Pb5SiC2 (R3m)

Pb5SiC2 was derived from Ge5SiC2 (R3m; itself made from Ge by substitution) by replacing Ge by Pb.

r2SCAN: meta-GGA DFT (our DFT code), gave the structure
HSE06: hybrid DFT (our DFT code), relaxed for itself
PBEsol: plane-wave DFT (our DFT code), relaxed for itself

Computing times, on virtual CPUs of a shared AMD EPYC server
Method | k-points | One run
r2SCAN (our DFT code) | 10×10×10 | 3.4 min on 1 CPU
PBEsol (our DFT code) | 10×10×10 | 1.7 min on 1 CPU
r2SCAN+rVV10 (our DFT code) | 10×10×10 | 2.7 min on 1 CPU
HSE06 (our DFT code) | 8×8×8 | 2.1 min on 12 CPUs
One run is the wall time to compute the 8-atom cell from scratch, at fixed geometry with those k-points, plus any analysis of its bands, orbitals and charges, which differs between methods.

An atom moved by 0.9 Å as the cell relaxed, so its bonds may not be those that it was built with. The cell's proportions changed by 36% as it relaxed. A machine-learned potential finds that this structure, once disturbed, distorts and gains at least 88 meV per atom. The formation energy's elemental references include diamond-cubic C. HSE06 tends to make a metal's bands too wide and its moments too large, so a GGA is often nearer to measurement. The density of states is a broadened average over interpolated bands, and can be 20% or more from the value at the Fermi level itself.

Property | r2SCAN | HSE06 | PBEsol
Formation energy (eV/atom) | 0.889 | 0.997 | 0.953
Volume per atom (Å³) | 25.70 | 25.00 | 24.74
Density of states at E_F (states/eV per atom) | 0.23 | 0.21 | 0.28
Highest phonon at Γ (cm⁻¹) | 490 | n/a | 500

It has no band gap in r2SCAN. It has none in HSE06 either. BLYP in the program VASP disagrees on the volume per atom, giving 30.80 Å³.

At 0 K, r2SCAN finds no imaginary vibration at the zone centre, though PBEsol finds a vibration that is very soft or unstable. In r2SCAN it is unstable against its elements.

The crystal is trigonal (R3m). Its primitive cell in POSCAR format:
Pb5SiC2
1.0
3.7348 0 0
-1.8674 -3.2345 0
0 2.1563 -17.0166
C Si Pb
2 1 5
Direct
0.6723 0.3447 0.017
0.9447 0.8894 0.834
0.5057 0.0114 0.5171
0.9908 0.9817 0.9725
0.7181 0.4361 0.1542
0.4521 0.9043 0.3564
0.2031 0.4063 0.6094
0.2631 0.5262 0.7893